Relaxed structures: Cu2ZnGeS3Te

The S and Te atoms of Cu2ZnGeS3Te were arranged in different patterns on the sites that they share. All patterns used one cell of 16 atoms with 8 of these sites, and the atoms and the lattice relaxed.

Cu2ZnGeS3Te (Cm), relaxed in PBEsol (Quantum ESPRESSO):
{"group": "Cm", "cell": {"a": 7.732, "b": 7.612, "c": 6.639, "beta": 124.96}, "sites": [["Cu", "4b", 0.0022, 0.2174, 0.0021], ["Ge", "2a", 0.4679, 0.5, 0.4671], ["S", "2a", 0.3592, 0.5, 0.7204], ["S", "4b", 0.3558, 0.2579, 0.2139], ["Te", "2a", 0.3717, 0, 0.75], ["Zn", "2a", 0.4912, 0, 0.4555]]}

Cu2ZnGeS3Te (Cm), P1 order with 50% unlike pairs, relaxed in r2SCAN (VASP):
{"group": "Cm", "cell": {"a": 7.787, "b": 7.653, "c": 6.695, "beta": 124.88}, "sites": [["Cu", "4b", 0.0232, 0.2802, 0.0441], ["Ge", "2a", 0.4901, 0, 0.5106], ["S", "2a", 0.3814, 0, 0.7604], ["S", "4b", 0.3793, 0.2403, 0.2616], ["Te", "2a", 0.3906, 0.5, 0.791], ["Zn", "2a", 0.0137, 0, 0.5015]]}

Cu2ZnGeS3Te (Cm), P1 order with 50% unlike pairs, relaxed in PBEsol (Quantum ESPRESSO):
{"group": "Cm", "cell": {"a": 7.733, "b": 7.612, "c": 6.639, "beta": 124.96}, "sites": [["Cu", "4b", 0.0242, 0.2826, 0.0458], ["Ge", "2a", 0.4897, 0, 0.5108], ["S", "2a", 0.3809, 0, 0.7641], ["S", "4b", 0.3777, 0.2421, 0.2577], ["Te", "2a", 0.3935, 0.5, 0.7938], ["Zn", "2a", 0.013, 0, 0.4992]]}

Cu2ZnGeS3Te (P1), P1 order with 42% unlike pairs, relaxed in PBEsol (Quantum ESPRESSO):
16
Lattice="-3.7884 -0.0061 5.4496 3.8823 -0.0159 5.4318 -0.0094 7.6914 -0.0153" pbc="T T T"
Cu 0.008 5.971 0.104
Zn 1.887 7.662 2.644
S 0.033 3.908 3.961
S -0.096 7.637 3.982
Cu -0.203 1.945 5.082
Cu -3.489 1.64 5.321
Cu 0.008 5.768 5.324
Te 1.958 1.873 6.477
S 1.921 5.855 6.601
S -1.804 1.903 6.715
S -1.854 5.738 6.675
Zn 2.111 3.996 7.943
Ge -1.942 3.836 7.992
Ge 1.914 7.578 8.078
S 0.085 7.568 9.422
Te 0.096 3.843 9.555

Cu2ZnGeS3Te (Aem2), relaxed in PBEsol (Quantum ESPRESSO):
{"group": "Aem2", "cell": {"a": 7.743, "b": 7.624, "c": 10.87}, "sites": [["Cu", "4a", 0, 0, 0.047], ["Cu", "4b", 0.5, 0, 0.4992], ["Ge", "4c", 0.2669, 0.25, 0.2544], ["S", "4c", 0.4969, 0.25, 0.3844], ["S", "8d", 0.2652, 0.0076, 0.1275], ["Te", "4c", 0.0024, 0.25, 0.8928], ["Zn", "4c", 0.2706, 0.25, 0.7481]]}
